Crystal record: HfZr2VS8 (C222)

This crystal was built from HfZr2TiO8 (C222; itself made from TiO2 by substitution) by replacing O by S, then replacing Ti by V.

Method
The geometry is from PBEsol (VASP, 500 eV cutoff) under symmetry constraints. Values from the machine-learned potential MACE-MPA-0 and MS1 (VASP) follow a separate relaxation.

Computing times, on virtual CPUs of a shared AMD EPYC server
Method | k-points | One run
PBEsol (VASP) | 5×5×4 | not given
MS1 (VASP) | 5×5×4 | not given
HSE06 (VASP) | 3×3×2 | not given
HSEsol (VASP) | 3×3×2 | not given
MACE-MPA-0 | n/a | under 1 s on 1 CPU
PBEsol+DMFT (w2dynamics) | 6×6×6 | 11 min on 8 CPUs
One run is the wall time to compute the 12-atom cell from scratch, at fixed geometry with those k-points, plus any analysis of its bands, orbitals and charges, which differs between methods. DMFT's k-points and times are for primitive cells, which can have fewer atoms, and one run covers its bands and all the iterations of its loop.

A machine-learned potential finds that this structure, once disturbed, distorts and gains at least 5 meV per atom. The formation energy's elemental references include the S8 molecule. MS1 is a meta-GGA “made simple”, with one fitted parameter. The density of states is a broadened average over interpolated bands, and can be 20% or more from the value at the Fermi level itself. The spins were started parallel, and another order may lie lower.

Properties
Property | PBEsol | MACE-MPA-0 | MS1
Formation energy (eV/atom) | −1.231 | −1.183 | −1.288
Spin moment per atom (μB) | 0.08 | n/a | 0.08
Volume per atom (Å³) | 21.37 | 22.94 | 23.55
Density of states within 0.4 eV of E_F (states/eV per atom) | 0.38 | n/a | n/a

It has no band gap in PBEsol, and the states at the Fermi level are mainly V d and S p. Dynamical mean-field theory (PBEsol+DMFT in w2dynamics; U = 4.9 eV and J = 0.64 eV on V d; a static U of 3 eV on S p) describes the paramagnet at 600 K. Such results depend on U and J, and some true Mott insulators stay metals. The paramagnet is a metal whose quasiparticles are damped, so its mass enhancement is rough. It has a mass enhancement of 1.8 and unscreened d moments of up to 1.1 μB.

Stability
At 0 K, MACE-MPA-0 finds it unstable, with imaginary vibration at the zone centre (down to 126i cm⁻¹).

Structure
{"space_group": "C222 (No. 21)", "abc_angstrom": [6.993, 10.478, 6.998], "angles": [90, 90, 90], "sites": [["S", "4h", 0, 0.277, 0.5], ["S", "8l", 0.2549, 0.0089, 0.743], ["S", "4g", 0, 0.2384, 0], ["V", "2c", 0, 0.5, 0.5], ["Zr", "4k", 0.25, 0.25, 0.749], ["Hf", "2a", 0, 0, 0]]}